Computed properties of BAl2As2Sb (P3m1)

This crystal was derived from GaAl2As2Sb (P3m1; itself made from AlAs by substitution) by replacing Ga by B.

Structure relaxed by PBEsol in the program VASP. Relaxed separately: the machine-learned potential PET-OMat-S.

Computing times, on virtual CPUs of a shared server
Method | k-points | One run
PBEsol (VASP) | 11×11×4 | not given
SCAN (GPAW) | 11×11×4 | 7.5 min on 2 CPUs
PET-OMat-S | n/a | under 1 s on 1 CPU
One run is the wall time to compute the 6-atom cell from scratch, at fixed geometry with those k-points, plus any analysis of its bands, orbitals and charges, which differs between methods.

The density of states is a broadened average over interpolated bands, and can be 20% or more from the value at the Fermi level itself.

data_BAl2As2Sb
_symmetry_space_group_name_H-M 'P3m1'
_symmetry_Int_Tables_number 156
_cell_length_a 3.915
_cell_length_b 3.915
_cell_length_c 9.831
_cell_angle_alpha 90
_cell_angle_beta 90
_cell_angle_gamma 120
loop_
_atom_site_label
_atom_site_fract_x
_atom_site_fract_y
_atom_site_fract_z
Al1 0 0 0.9917
Al2 0.3333 0.6667 0.6544
B1 0.6667 0.3333 0.3437
As1 0.3333 0.6667 0.4037
As2 0 0 0.7439
Sb1 0.6667 0.3333 0.1126

Property | PBEsol | PET-OMat-S
Formation energy (eV/atom) | 0.116 | 0.083
Volume per atom (Å³) | 21.75 | 22.42
Bulk modulus (GPa) | n/a | 66
Density of states at E_F (states/eV per atom) | 0.11 | n/a

It has no band gap in PBEsol.

At 0 K, PET-OMat-S finds no imaginary vibration in a supercell of 24 atoms. In PBEsol it is unstable against its elements.